Relaxed structures: Nb3Si2

In Nb3Si2, one Nb atom in 18 (4-fold site) was replaced by Cd or Sn. All runs used one cell of 30 atoms, in which the atoms and the lattice relaxed.

Nb3Si2 (P4/mbm), relaxed in LDA (our DFT code):
{"group": "P4/mbm", "cell": {"a": 6.664, "c": 3.452}, "sites": [["Nb", "2a", 0, 0, 0], ["Nb", "4h", 0.1711, 0.6711, 0.5], ["Si", "4g", 0.1278, 0.3722, 0]]}

Nb3Si2 (P4/mbm), relaxed in r2SCAN-L (VASP):
{"group": "P4/mbm", "cell": {"a": 6.728, "c": 3.513}, "sites": [["Nb", "2a", 0, 0, 0], ["Nb", "4h", 0.1716, 0.6716, 0.5], ["Si", "4g", 0.1271, 0.3729, 0]]}

Cd substituting for Nb (4-fold site) in Nb3Si2 (P4/mbm), 1 in 18, relaxed in r2SCAN (our DFT code):
{"group": "P4/m", "cell": {"a": 6.743, "c": 10.497}, "sites": [["Cd", "1a", 0, 0, 0], ["Nb", "1c", 0.5, 0.5, 0], ["Nb", "2g", 0, 0, 0.3338], ["Nb", "2h", 0.5, 0.5, 0.3319], ["Nb", "4k", 0.1717, 0.6721, 0.5], ["Nb", "8l", 0.1741, 0.6674, 0.1673], ["Si", "4j", 0.127, 0.3767, 0], ["Si", "8l", 0.1267, 0.3726, 0.333]]}

Cd substituting for Nb (4-fold site) in Nb3Si2 (P4/mbm), 1 in 18, relaxed in PBEsol (GPAW):
{"group": "P4/m", "cell": {"a": 6.712, "c": 10.41}, "sites": [["Cd", "1a", 0, 0, 0], ["Nb", "1c", 0.5, 0.5, 0], ["Nb", "2g", 0, 0, 0.3342], ["Nb", "2h", 0.5, 0.5, 0.3323], ["Nb", "4k", 0.1713, 0.6716, 0.5], ["Nb", "8l", 0.1738, 0.6671, 0.1673], ["Si", "4j", 0.1277, 0.3758, 0], ["Si", "8l", 0.1274, 0.3719, 0.333]]}

Cd substituting for Nb (4-fold site) in Nb3Si2 (P4/mbm), 1 in 18, relaxed in LDA (our DFT code):
{"group": "P4/m", "cell": {"a": 6.673, "c": 10.343}, "sites": [["Cd", "1a", 0, 0, 0], ["Nb", "1c", 0.5, 0.5, 0], ["Nb", "2g", 0, 0, 0.3341], ["Nb", "2h", 0.5, 0.5, 0.3324], ["Nb", "4k", 0.1713, 0.6717, 0.5], ["Nb", "8l", 0.1739, 0.6674, 0.1673], ["Si", "4j", 0.1272, 0.3757, 0], ["Si", "8l", 0.1272, 0.3721, 0.333]]}

Cd substituting for Nb (4-fold site) in Nb3Si2 (P4/mbm), 1 in 18, relaxed in r2SCAN-L (VASP):
{"group": "P4/m", "cell": {"a": 6.745, "c": 10.511}, "sites": [["Cd", "1a", 0, 0, 0], ["Nb", "1c", 0.5, 0.5, 0], ["Nb", "2g", 0, 0, 0.3341], ["Nb", "2h", 0.5, 0.5, 0.3321], ["Nb", "4k", 0.1718, 0.672, 0.5], ["Nb", "8l", 0.1742, 0.6672, 0.1674], ["Si", "4j", 0.127, 0.377, 0], ["Si", "8l", 0.1265, 0.3727, 0.3331]]}

Cd substituting for Nb (4-fold site) in Nb3Si2 (P4/mbm), 1 in 18, relaxed in HSE06 (our DFT code):
{"group": "P4/m", "cell": {"a": 6.715, "c": 10.471}, "sites": [["Cd", "1a", 0, 0, 0], ["Nb", "1c", 0.5, 0.5, 0], ["Nb", "2g", 0, 0, 0.3336], ["Nb", "2h", 0.5, 0.5, 0.3315], ["Nb", "4k", 0.1719, 0.6726, 0.5], ["Nb", "8l", 0.1743, 0.667, 0.1674], ["Si", "4j", 0.1275, 0.3764, 0], ["Si", "8l", 0.1272, 0.3722, 0.333]]}

Sn substituting for Nb (4-fold site) in Nb3Si2 (P4/mbm), 1 in 18, relaxed in r2SCAN (our DFT code):
{"group": "P4/m", "cell": {"a": 6.751, "c": 10.48}, "sites": [["Nb", "1c", 0.5, 0.5, 0], ["Nb", "2g", 0, 0, 0.3342], ["Nb", "2h", 0.5, 0.5, 0.3294], ["Nb", "4k", 0.1707, 0.672, 0.5], ["Nb", "8l", 0.1718, 0.67, 0.1667], ["Si", "4j", 0.1313, 0.3824, 0], ["Si", "8l", 0.1276, 0.3733, 0.3336], ["Sn", "1a", 0, 0, 0]]}

Sn substituting for Nb (4-fold site) in Nb3Si2 (P4/mbm), 1 in 18, relaxed in PBEsol (GPAW):
{"group": "P4/m", "cell": {"a": 6.724, "c": 10.389}, "sites": [["Nb", "1c", 0.5, 0.5, 0], ["Nb", "2g", 0, 0, 0.3346], ["Nb", "2h", 0.5, 0.5, 0.3296], ["Nb", "4k", 0.1704, 0.6716, 0.5], ["Nb", "8l", 0.1713, 0.6698, 0.1669], ["Si", "4j", 0.1322, 0.382, 0], ["Si", "8l", 0.1282, 0.3726, 0.3337], ["Sn", "1a", 0, 0, 0]]}

Sn substituting for Nb (4-fold site) in Nb3Si2 (P4/mbm), 1 in 18, relaxed in LDA (our DFT code):
{"group": "P4/m", "cell": {"a": 6.685, "c": 10.322}, "sites": [["Nb", "1c", 0.5, 0.5, 0], ["Nb", "2g", 0, 0, 0.3348], ["Nb", "2h", 0.5, 0.5, 0.3298], ["Nb", "4k", 0.1704, 0.6718, 0.5], ["Nb", "8l", 0.1714, 0.6702, 0.1669], ["Si", "4j", 0.132, 0.3823, 0], ["Si", "8l", 0.1282, 0.3729, 0.3336], ["Sn", "1a", 0, 0, 0]]}

Sn substituting for Nb (4-fold site) in Nb3Si2 (P4/mbm), 1 in 18, relaxed in r2SCAN-L (VASP):
{"group": "P4/m", "cell": {"a": 6.753, "c": 10.492}, "sites": [["Nb", "1c", 0.5, 0.5, 0], ["Nb", "2g", 0, 0, 0.3345], ["Nb", "2h", 0.5, 0.5, 0.3296], ["Nb", "4k", 0.1709, 0.6719, 0.5], ["Nb", "8l", 0.1719, 0.6699, 0.1668], ["Si", "4j", 0.131, 0.3823, 0], ["Si", "8l", 0.1274, 0.3734, 0.3337], ["Sn", "1a", 0, 0, 0]]}

Sn substituting for Nb (4-fold site) in Nb3Si2 (P4/mbm), 1 in 18, relaxed in HSE06 (our DFT code):
{"group": "P4/m", "cell": {"a": 6.722, "c": 10.452}, "sites": [["Nb", "1c", 0.5, 0.5, 0], ["Nb", "2g", 0, 0, 0.334], ["Nb", "2h", 0.5, 0.5, 0.329], ["Nb", "4k", 0.1706, 0.6722, 0.5], ["Nb", "8l", 0.172, 0.6698, 0.1668], ["Si", "4j", 0.1319, 0.3821, 0], ["Si", "8l", 0.1281, 0.3728, 0.3336], ["Sn", "1a", 0, 0, 0]]}
